Rb2Na4Fe2O5 (P42/mnm)

The starting structure is that of Rb2K4Co2O5 (P42/mnm), with Co replaced by Fe, and K replaced by Na.

VASP relaxed the atoms and the lattice in PBE+U, with PBE PAW potentials (O, Na_pv, Fe_pv, Rb_sv), a 520 eV cutoff, Gaussian smearing of 0.05 eV, U = 5.3 eV on Fe d and 4×4×2 k-points along the computed cell's own vectors. r2SCAN was run once at that geometry, with no U, from the same starting spins. The spins are collinear and spin–orbit coupling is left out, so no moment has an orbital part. An atom's moment is the part within a sphere round it, so the atoms' moments needn't add up to the cell's. In a test, such moments on V to Ni lay typically 0.2 to 0.4 μB from measured ordered moments. In a test, a search of spin orders like the one below ended with antiparallel spins for three in four known antiferromagnets, and with parallel ones for seven in eight ferromagnets.

Computing times, on virtual CPUs of a shared Intel Xeon server
Method | k-points | Work | Runs | Total CPU time
PBE+U (VASP) | 4×4×2 | 1 cell of 26 atoms, relaxed | 6 | 4.5 h
r2SCAN (VASP) | 4×4×2 | 1 cell of 26 atoms, fixed geometry | 1 | 94 min
A total includes any relaxation, mostly from another method's geometry, and further runs for band edges, spin states, other properties or references, whose cells and meshes can differ.

The PBE+U formation energy is against the pure elements, each relaxed by the same method but with no U on Fe. It includes the fitted corrections of Wang et al. (2021) that the Materials Project uses: −0.687 eV for each O and −2.256 eV for each Fe. In a test on known compounds, such values lay typically 0.05 eV per atom from measured enthalpies, and over 0.18 in one case of ten. It doesn't show whether the crystal is stable against other compounds.

Net spin moment of the 26-atom cell: PBE+U gives 0.00 μB, r2SCAN gives 0.00 μB
Formation energy: PBE+U gives −1.522 eV/atom
Volume: PBE+U gives 17.49 Å³ per atom

In PBE+U the state given has antiparallel spins that cancel, and a gap at the computed k-points. Its spins started with sizes of 5 μB on Fe. The crystal was first relaxed from a start with parallel spins, and two other patterns of signs were then tried at that geometry. The lower lay 49 meV per atom of Fe below the first state, so it was relaxed in its turn and is the one given. The first had parallel spins, with a net moment of 16.00 μB for this cell. An order that wasn't tried may lie lower. The relaxation kept the symmetry of the atoms and their starting spins. Any distortions of under 0.02 Å were then averaged out.

The crystal is tetragonal (P42/mnm). Its 26-atom cell in JSON:
{"lattice_angstrom": [[6.5888, 0.0, 0.0], [0.0, 6.5888, 0.0], [0.0, 0.0, 10.4771]], "species": ["O", "O", "O", "O", "O", "O", "O", "O", "O", "O", "Na", "Na", "Na", "Na", "Na", "Na", "Na", "Na", "Fe", "Fe", "Fe", "Fe", "Rb", "Rb", "Rb", "Rb"], "fractional": [[0.0, 0.0, 0.5], [0.5, 0.5, 0.0], [0.2858, 0.2858, 0.3353], [0.7142, 0.7142, 0.3353], [0.2858, 0.2858, 0.6647], [0.7858, 0.2142, 0.8353], [0.2142, 0.7858, 0.8353], [0.2142, 0.7858, 0.1647], [0.7142, 0.7142, 0.6647], [0.7858, 0.2142, 0.1647], [0.0, 0.5, 0.25], [0.0, 0.5, 0.75], [0.5, 0.5, 0.7753], [0.0, 0.0, 0.2753], [0.0, 0.0, 0.7247], [0.5, 0.5, 0.2247], [0.5, 0.0, 0.25], [0.5, 0.0, 0.75], [0.7053, 0.2947, 0.0], [0.2053, 0.2053, 0.5], [0.7947, 0.7947, 0.5], [0.2947, 0.7053, 0.0], [0.8091, 0.8091, 0.0], [0.6909, 0.3091, 0.5], [0.3091, 0.6909, 0.5], [0.1909, 0.1909, 0.0]]}

Spin moments in μB, in the same order of atoms:
PBE+U: 0.00 0.00 0.08 −0.08 0.08 0.08 −0.08 −0.08 −0.08 0.08 0.00 0.00 0.00 0.00 0.00 0.00 0.00 0.00 3.63 3.63 −3.63 −3.63 0.00 0.00 0.00 0.00
r2SCAN: 0.00 0.00 0.15 −0.15 0.15 0.15 −0.15 −0.15 −0.15 0.15 0.00 0.00 0.00 0.00 0.00 0.00 0.00 0.00 3.45 3.45 −3.45 −3.45 0.00 0.00 0.00 0.00